Relaxed structures: HfTa3C3

In HfTa3C3, one Ta atom in 12 (site 3 of 3) was replaced by Ti, Nb or W. All runs used one cell of 28 atoms, in which the atoms and the lattice relaxed.

HfTa3C3 (R3m), relaxed in r2SCAN:
{"group": "R3m", "cell": {"a": 3.159, "c": 30.785}, "sites": [["C", "3a", 0, 0, 0.0822], ["C", "3a", 0, 0, 0.5054], ["C", "3a", 0, 0, 0.9953], ["Hf", "3a", 0, 0, 0.793], ["Ta", "3a", 0, 0, 0.2108], ["Ta", "3a", 0, 0, 0.3736], ["Ta", "3a", 0, 0, 0.6247]]}

HfTa3C3 (R3m), relaxed in PBEsol:
{"group": "R3m", "cell": {"a": 3.143, "c": 30.598}, "sites": [["C", "3a", 0, 0, 0.0044], ["C", "3a", 0, 0, 0.4946], ["C", "3a", 0, 0, 0.9179], ["Hf", "3a", 0, 0, 0.207], ["Ta", "3a", 0, 0, 0.3752], ["Ta", "3a", 0, 0, 0.6265], ["Ta", "3a", 0, 0, 0.7894]]}

HfTa3C3 (R3m), relaxed in HSE06:
{"group": "R3m", "cell": {"a": 3.152, "c": 30.772}, "sites": [["C", "3a", 0, 0, 0.0819], ["C", "3a", 0, 0, 0.5054], ["C", "3a", 0, 0, 0.9955], ["Hf", "3a", 0, 0, 0.7931], ["Ta", "3a", 0, 0, 0.2107], ["Ta", "3a", 0, 0, 0.3734], ["Ta", "3a", 0, 0, 0.6249]]}

Ti substituting for Ta (site 3 of 3) in HfTa3C3 (R3m), 1 in 12, relaxed in r2SCAN:
{"group": "R3m", "cell": {"a": 6.323, "c": 30.685}, "sites": [["C", "3a", 0, 0, 0.4178], ["C", "3a", 0, 0, 0.5053], ["C", "3a", 0, 0, 0.9941], ["C", "9b", 0.0005, 0.5002, 0.9941], ["C", "9b", 0.0009, 0.5005, 0.5046], ["C", "9b", 0.1667, 0.3335, 0.751], ["Hf", "3a", 0, 0, 0.7079], ["Hf", "9b", 0.0003, 0.5001, 0.7067], ["Ta", "3a", 0, 0, 0.1263], ["Ta", "3a", 0, 0, 0.8755], ["Ta", "9b", 0.0007, 0.5004, 0.8753], ["Ta", "9b", 0.0013, 0.5006, 0.1262], ["Ta", "9b", 0.0025, 0.5013, 0.2894], ["Ti", "3a", 0, 0, 0.291]]}

Ti substituting for Ta (site 3 of 3) in HfTa3C3 (R3m), 1 in 12, relaxed in PBEsol:
{"group": "R3m", "cell": {"a": 6.289, "c": 30.489}, "sites": [["C", "3a", 0, 0, 0.0058], ["C", "3a", 0, 0, 0.4951], ["C", "3a", 0, 0, 0.5821], ["C", "9b", 0.0002, 0.5001, 0.5822], ["C", "9b", 0.1671, 0.3341, 0.829], ["C", "9b", 0.1671, 0.3342, 0.3393], ["Hf", "3a", 0, 0, 0.2922], ["Hf", "9b", 0.1668, 0.3335, 0.6266], ["Ta", "3a", 0, 0, 0.1245], ["Ta", "3a", 0, 0, 0.8737], ["Ta", "9b", 0.167, 0.3341, 0.458], ["Ta", "9b", 0.1671, 0.3343, 0.207], ["Ta", "9b", 0.1677, 0.3354, 0.0438], ["Ti", "3a", 0, 0, 0.7089]]}

Ti substituting for Ta (site 3 of 3) in HfTa3C3 (R3m), 1 in 12, relaxed in HSE06:
{"group": "R3m", "cell": {"a": 6.312, "c": 30.635}, "sites": [["C", "3a", 0, 0, 0.4181], ["C", "3a", 0, 0, 0.5053], ["C", "3a", 0, 0, 0.994], ["C", "9b", 0.0001, 0.5001, 0.4179], ["C", "9b", 0.001, 0.5005, 0.5044], ["C", "9b", 0.0013, 0.5006, 0.994], ["Hf", "3a", 0, 0, 0.708], ["Hf", "9b", 0.0007, 0.5003, 0.7068], ["Ta", "3a", 0, 0, 0.1264], ["Ta", "3a", 0, 0, 0.8752], ["Ta", "9b", 0.0009, 0.5005, 0.8751], ["Ta", "9b", 0.002, 0.501, 0.1263], ["Ta", "9b", 0.0025, 0.5013, 0.2894], ["Ti", "3a", 0, 0, 0.2914]]}

Nb substituting for Ta (site 3 of 3) in HfTa3C3 (R3m), 1 in 12, relaxed in r2SCAN:
{"group": "R3m", "cell": {"a": 6.321, "c": 30.797}, "sites": [["C", "3a", 0, 0, 0.0054], ["C", "3a", 0, 0, 0.4954], ["C", "3a", 0, 0, 0.5822], ["C", "9b", 0.0002, 0.5001, 0.5822], ["C", "9b", 0.002, 0.501, 0.0053], ["C", "9b", 0.1668, 0.3337, 0.8287], ["Hf", "3a", 0, 0, 0.2929], ["Hf", "9b", 0.0004, 0.5002, 0.2931], ["Nb", "3a", 0, 0, 0.7112], ["Ta", "3a", 0, 0, 0.1245], ["Ta", "3a", 0, 0, 0.8735], ["Ta", "9b", 0.0001, 0.5, 0.8736], ["Ta", "9b", 0.0004, 0.5002, 0.1249], ["Ta", "9b", 0.1669, 0.3338, 0.0439]]}

Nb substituting for Ta (site 3 of 3) in HfTa3C3 (R3m), 1 in 12, relaxed in PBEsol:
{"group": "R3m", "cell": {"a": 6.288, "c": 30.6}, "sites": [["C", "3a", 0, 0, 0.4179], ["C", "3a", 0, 0, 0.5044], ["C", "3a", 0, 0, 0.9946], ["C", "9b", 0.0003, 0.5002, 0.5044], ["C", "9b", 0.1667, 0.3334, 0.7513], ["C", "9b", 0.1674, 0.3348, 0.3279], ["Hf", "3a", 0, 0, 0.7071], ["Hf", "9b", 0.1668, 0.3336, 0.0403], ["Nb", "3a", 0, 0, 0.2891], ["Ta", "3a", 0, 0, 0.1266], ["Ta", "3a", 0, 0, 0.8755], ["Ta", "9b", 0.0004, 0.5002, 0.2895], ["Ta", "9b", 0.1667, 0.3334, 0.4598], ["Ta", "9b", 0.1668, 0.3337, 0.2084]]}

Nb substituting for Ta (site 3 of 3) in HfTa3C3 (R3m), 1 in 12, relaxed in HSE06:
{"group": "R3m", "cell": {"a": 6.306, "c": 30.77}, "sites": [["C", "3a", 0, 0, 0.418], ["C", "3a", 0, 0, 0.5045], ["C", "3a", 0, 0, 0.9946], ["C", "9b", 0.0003, 0.5001, 0.5045], ["C", "9b", 0.1667, 0.3334, 0.7514], ["C", "9b", 0.1674, 0.3347, 0.3279], ["Hf", "3a", 0, 0, 0.707], ["Hf", "9b", 0.1669, 0.3338, 0.0403], ["Nb", "3a", 0, 0, 0.289], ["Ta", "3a", 0, 0, 0.1266], ["Ta", "3a", 0, 0, 0.8753], ["Ta", "9b", 0.0001, 0.5001, 0.2894], ["Ta", "9b", 0.1667, 0.3335, 0.4599], ["Ta", "9b", 0.1668, 0.3335, 0.2083]]}

W substituting for Ta (site 3 of 3) in HfTa3C3 (R3m), 1 in 12, relaxed in r2SCAN:
{"group": "R3m", "cell": {"a": 6.291, "c": 30.817}, "sites": [["C", "3a", 0, 0, 0.0049], ["C", "3a", 0, 0, 0.4951], ["C", "3a", 0, 0, 0.5821], ["C", "9b", 0.0011, 0.5005, 0.4951], ["C", "9b", 0.1669, 0.3338, 0.9156], ["C", "9b", 0.1675, 0.335, 0.3391], ["Hf", "3a", 0, 0, 0.2942], ["Hf", "9b", 0.0011, 0.5006, 0.2932], ["Ta", "3a", 0, 0, 0.1251], ["Ta", "3a", 0, 0, 0.8729], ["Ta", "9b", 0.0008, 0.5004, 0.8732], ["Ta", "9b", 0.0028, 0.5014, 0.7111], ["Ta", "9b", 0.1669, 0.3338, 0.4575], ["W", "3a", 0, 0, 0.7112]]}

W substituting for Ta (site 3 of 3) in HfTa3C3 (R3m), 1 in 12, relaxed in PBEsol:
{"group": "R3m", "cell": {"a": 6.26, "c": 30.62}, "sites": [["C", "3a", 0, 0, 0.418], ["C", "3a", 0, 0, 0.5046], ["C", "3a", 0, 0, 0.9951], ["C", "9b", 0.0005, 0.5003, 0.4178], ["C", "9b", 0.0022, 0.5011, 0.9942], ["C", "9b", 0.1671, 0.3343, 0.8379], ["Hf", "3a", 0, 0, 0.7059], ["Hf", "9b", 0.1671, 0.3343, 0.0402], ["Ta", "3a", 0, 0, 0.127], ["Ta", "3a", 0, 0, 0.8749], ["Ta", "9b", 0.0006, 0.5003, 0.8758], ["Ta", "9b", 0.1669, 0.3339, 0.4602], ["Ta", "9b", 0.1679, 0.3358, 0.6223], ["W", "3a", 0, 0, 0.2892]]}

W substituting for Ta (site 3 of 3) in HfTa3C3 (R3m), 1 in 12, relaxed in HSE06:
{"group": "R3m", "cell": {"a": 6.274, "c": 30.82}, "sites": [["C", "3a", 0, 0, 0.4182], ["C", "3a", 0, 0, 0.5047], ["C", "3a", 0, 0, 0.9952], ["C", "9b", 0.0005, 0.5003, 0.4179], ["C", "9b", 0.0014, 0.5007, 0.9943], ["C", "9b", 0.1672, 0.3345, 0.838], ["Hf", "3a", 0, 0, 0.7053], ["Hf", "9b", 0.1674, 0.3349, 0.0401], ["Ta", "3a", 0, 0, 0.1274], ["Ta", "3a", 0, 0, 0.8748], ["Ta", "9b", 0.0003, 0.5002, 0.8756], ["Ta", "9b", 0.1673, 0.3346, 0.4603], ["Ta", "9b", 0.1683, 0.3366, 0.6223], ["W", "3a", 0, 0, 0.2886]]}
